Relaxed structures: ScIn2AlO6

In ScIn2AlO6, one Al atom in 4 was replaced by Ge or Sn. All runs used one cell of 40 atoms, in which the atoms and the lattice relaxed.

ScIn2AlO6 (R3), relaxed in r2SCAN (VASP):
{"group": "R3", "cell": {"a": 5.284, "c": 14.083}, "sites": [["Al", "3a", 0, 0, 0.6519], ["In", "3a", 0, 0, 0.1414], ["In", "3a", 0, 0, 0.8639], ["O", "9b", 0.0016, 0.3751, 0.9196], ["O", "9b", 0.0018, 0.7157, 0.743], ["Sc", "3a", 0, 0, 0.3549]]}

Ge substituting for Al in ScIn2AlO6 (R3), 1 in 4, relaxed in r2SCAN (VASP):
{"group": "R3", "cell": {"a": 10.618, "c": 14.165}, "sites": [["Al", "9b", 0.1674, 0.3348, 0.9851], ["Ge", "3a", 0, 0, 0.653], ["In", "3a", 0, 0, 0.1419], ["In", "3a", 0, 0, 0.8691], ["In", "9b", 0.0021, 0.5, 0.8636], ["In", "9b", 0.1669, 0.8328, 0.473], ["O", "9b", 0.0033, 0.1435, 0.7436], ["O", "9b", 0.0193, 0.8534, 0.5873], ["O", "9b", 0.0221, 0.3543, 0.5863], ["O", "9b", 0.0246, 0.6909, 0.0761], ["O", "9b", 0.0247, 0.1898, 0.0756], ["O", "9b", 0.1444, 0.6674, 0.5863], ["O", "9b", 0.1655, 0.1445, 0.253], ["O", "9b", 0.1664, 0.4757, 0.0765], ["Sc", "3a", 0, 0, 0.3544], ["Sc", "9b", 0.1686, 0.8305, 0.6875]]}

Ge substituting for Al in ScIn2AlO6 (R3), 1 in 4, relaxed in PBEsol (VASP):
{"group": "R3", "cell": {"a": 10.609, "c": 14.141}, "sites": [["Al", "9b", 0.1674, 0.3349, 0.985], ["Ge", "3a", 0, 0, 0.6527], ["In", "3a", 0, 0, 0.1416], ["In", "3a", 0, 0, 0.869], ["In", "9b", 0.002, 0.4999, 0.8637], ["In", "9b", 0.1669, 0.8328, 0.4726], ["O", "9b", 0.0005, 0.6426, 0.7428], ["O", "9b", 0.0045, 0.1443, 0.7438], ["O", "9b", 0.0198, 0.8528, 0.5873], ["O", "9b", 0.0225, 0.3538, 0.5863], ["O", "9b", 0.0242, 0.1902, 0.0756], ["O", "9b", 0.1449, 0.6683, 0.5863], ["O", "9b", 0.1646, 0.1443, 0.2531], ["O", "9b", 0.1673, 0.4763, 0.0765], ["Sc", "3a", 0, 0, 0.3545], ["Sc", "9b", 0.1688, 0.8304, 0.6876]]}

Sn substituting for Al in ScIn2AlO6 (R3), 1 in 4, relaxed in r2SCAN (VASP):
{"group": "R3", "cell": {"a": 10.684, "c": 14.263}, "sites": [["Al", "9b", 0.1677, 0.3356, 0.9848], ["In", "3a", 0, 0, 0.1429], ["In", "3a", 0, 0, 0.8698], ["In", "9b", 0.0062, 0.5011, 0.8619], ["In", "9b", 0.1663, 0.8321, 0.4725], ["O", "9b", 0.0013, 0.814, 0.9206], ["O", "9b", 0.0087, 0.1524, 0.7484], ["O", "9b", 0.0205, 0.3527, 0.5882], ["O", "9b", 0.0215, 0.8403, 0.5832], ["O", "9b", 0.0247, 0.6912, 0.0751], ["O", "9b", 0.0258, 0.1889, 0.0761], ["O", "9b", 0.1651, 0.1431, 0.2529], ["O", "9b", 0.1673, 0.4762, 0.0772], ["Sc", "3a", 0, 0, 0.3542], ["Sc", "9b", 0.171, 0.827, 0.6872], ["Sn", "3a", 0, 0, 0.6493]]}

Sn substituting for Al in ScIn2AlO6 (R3), 1 in 4, relaxed in PBEsol (VASP):
{"group": "R3", "cell": {"a": 10.673, "c": 14.232}, "sites": [["Al", "9b", 0.1677, 0.3356, 0.9847], ["In", "3a", 0, 0, 0.1426], ["In", "3a", 0, 0, 0.8697], ["In", "9b", 0.0061, 0.5009, 0.862], ["In", "9b", 0.1664, 0.832, 0.4721], ["O", "9b", 0.0003, 0.8134, 0.9205], ["O", "9b", 0.0005, 0.6424, 0.7418], ["O", "9b", 0.01, 0.1532, 0.7486], ["O", "9b", 0.0209, 0.3522, 0.5882], ["O", "9b", 0.022, 0.8396, 0.5833], ["O", "9b", 0.0253, 0.1892, 0.076], ["O", "9b", 0.1641, 0.1427, 0.2531], ["O", "9b", 0.1681, 0.4769, 0.0772], ["Sc", "3a", 0, 0, 0.3544], ["Sc", "9b", 0.171, 0.827, 0.6872], ["Sn", "3a", 0, 0, 0.6489]]}
